PtPd3Ni2Si3 (Amm2)

The starting structure is that of PdNiSi (P-62m), with 1/3 of the Ni replaced by Pt in one ordered arrangement.

How was it computed?
The DFT code relaxed the cell in PBEsol, with the DFT code's soft PAW datasets, plane waves to 420 eV, Gaussian smearing of 0.1 eV. A copy was also relaxed with the machine-learned potential SevenNet-l3i5 and r2SCAN.

Computing times, on virtual CPUs of a shared Intel Xeon (Granite Rapids) server
Method | k-points | One run
PBEsol | 9×6×6 | 1.9 min on 1 CPU
r2SCAN | 9×6×6 | 92 s on 1 CPU
SevenNet-l3i5 | n/a | under 1 s on 1 CPU
One run is the wall time to compute the 9-atom cell from scratch, at fixed geometry with those k-points, plus any analysis of its bands, orbitals and charges, which differs between methods.

The density of states is a broadened average over interpolated bands, and can be 20% or more from the value at the Fermi level itself. The properties listed below are for a state with no moment on Ni.

Where are the atoms?
The crystal is orthorhombic (Amm2). Its primitive cell in extended XYZ format, in Å:
9
Lattice="3.5239 0 0 0 5.2795 3.137 0 -5.2795 3.137" pbc="T T T"
Si 0 1.791 3.085
Si 0 -1.791 3.085
Si 1.762 0 0.045
Ni 0 -3.928 3.938
Ni 0 3.928 3.938
Pd 1.762 3.078 1.97
Pd 1.762 -3.078 1.97
Pd 1.762 0 2.423
Pt 0 0 4.643

What does the calculation predict?
Formation energy (eV/atom): PBEsol gives −0.719, SevenNet-l3i5 gives −0.678, r2SCAN gives −0.653
Volume per atom (Å³): PBEsol gives 12.97, SevenNet-l3i5 gives 13.42, r2SCAN gives 13.15
Bulk modulus (GPa): PBEsol gives 211, SevenNet-l3i5 gives 189
Density of states at E_F (states/eV per atom): PBEsol gives 0.22, r2SCAN gives 0.21
Shear modulus (GPa): PBEsol gives 69, SevenNet-l3i5 gives 43
Highest phonon at Γ (cm⁻¹): PBEsol gives 404, SevenNet-l3i5 gives 382

It has no band gap in PBEsol.

What is known of its stability?
At 0 K, PBEsol finds no imaginary vibration at the zone centre.